Relaxed structures: Ta3Al5

Biaxial strain was applied to Ta3Al5 in the (010) plane. Positive strain is tensile. The atoms and the rest of the lattice relaxed, so that the only stress is the imposed one.

Ta3Al5 (Pmmm), -1.2% biaxial strain in the (010) plane, relaxed in r2SCAN (VASP):
{"group": "Pmmm", "cell": {"a": 3.805, "b": 4.112, "c": 8.143}, "sites": [["Al", "1a", 0, 0, 0], ["Al", "1c", 0, 0, 0.5], ["Al", "1h", 0.5, 0.5, 0.5], ["Al", "2s", 0.5, 0, 0.2433], ["Ta", "1f", 0.5, 0.5, 0], ["Ta", "2r", 0, 0.5, 0.2666]]}

Ta3Al5 (Pmmm), -1.2% biaxial strain in the (010) plane, relaxed in PBE (Quantum ESPRESSO):
{"group": "Pmmm", "cell": {"a": 3.817, "b": 4.151, "c": 8.198}, "sites": [["Al", "1a", 0, 0, 0], ["Al", "1c", 0, 0, 0.5], ["Al", "1h", 0.5, 0.5, 0.5], ["Al", "2s", 0.5, 0, 0.2424], ["Ta", "1f", 0.5, 0.5, 0], ["Ta", "2r", 0, 0.5, 0.2663]]}

Ta3Al5 (Pmmm), +1.2% biaxial strain in the (010) plane, relaxed in r2SCAN (VASP):
{"group": "Pmmm", "cell": {"a": 3.897, "b": 4.008, "c": 8.341}, "sites": [["Al", "1a", 0, 0, 0], ["Al", "1c", 0, 0, 0.5], ["Al", "1h", 0.5, 0.5, 0.5], ["Al", "2s", 0.5, 0, 0.2416], ["Ta", "1f", 0.5, 0.5, 0], ["Ta", "2r", 0, 0.5, 0.2675]]}

Ta3Al5 (Pmmm), +1.2% biaxial strain in the (010) plane, relaxed in PBE (Quantum ESPRESSO):
{"group": "Pmmm", "cell": {"a": 3.909, "b": 4.035, "c": 8.397}, "sites": [["Al", "1a", 0, 0, 0], ["Al", "1c", 0, 0, 0.5], ["Al", "1h", 0.5, 0.5, 0.5], ["Al", "2s", 0.5, 0, 0.2408], ["Ta", "1f", 0.5, 0.5, 0], ["Ta", "2r", 0, 0.5, 0.2673]]}

Ta3Al5 (Pmmm), +2.4% biaxial strain in the (010) plane, relaxed in r2SCAN (VASP):
{"group": "Pmmm", "cell": {"a": 3.943, "b": 3.964, "c": 8.44}, "sites": [["Al", "1a", 0, 0, 0], ["Al", "1c", 0, 0, 0.5], ["Al", "1h", 0.5, 0.5, 0.5], ["Al", "2s", 0.5, 0, 0.2408], ["Ta", "1f", 0.5, 0.5, 0], ["Ta", "2r", 0, 0.5, 0.2678]]}

Ta3Al5 (Pmmm), +2.4% biaxial strain in the (010) plane, relaxed in PBE (Quantum ESPRESSO):
{"group": "Pmmm", "cell": {"a": 3.956, "b": 3.988, "c": 8.497}, "sites": [["Al", "1a", 0, 0, 0], ["Al", "1c", 0, 0, 0.5], ["Al", "1h", 0.5, 0.5, 0.5], ["Al", "2s", 0.5, 0, 0.24], ["Ta", "1f", 0.5, 0.5, 0], ["Ta", "2r", 0, 0.5, 0.2676]]}

Ta3Al5 (Pmmm), +2.4% biaxial strain in the (010) plane, other dimensions held, relaxed in r2SCAN (VASP):
{"group": "Pmmm", "cell": {"a": 3.943, "b": 4.058, "c": 8.44}, "sites": [["Al", "1a", 0, 0, 0], ["Al", "1c", 0, 0, 0.5], ["Al", "1h", 0.5, 0.5, 0.5], ["Al", "2s", 0.5, 0, 0.24], ["Ta", "1f", 0.5, 0.5, 0], ["Ta", "2r", 0, 0.5, 0.2673]]}

Ta3Al5 (Pmmm), +2.4% biaxial strain in the (010) plane, other dimensions held, relaxed in PBE (Quantum ESPRESSO):
{"group": "Pmmm", "cell": {"a": 3.956, "b": 4.087, "c": 8.497}, "sites": [["Al", "1a", 0, 0, 0], ["Al", "1c", 0, 0, 0.5], ["Al", "1h", 0.5, 0.5, 0.5], ["Al", "2s", 0.5, 0, 0.2392], ["Ta", "1f", 0.5, 0.5, 0], ["Ta", "2r", 0, 0.5, 0.267]]}
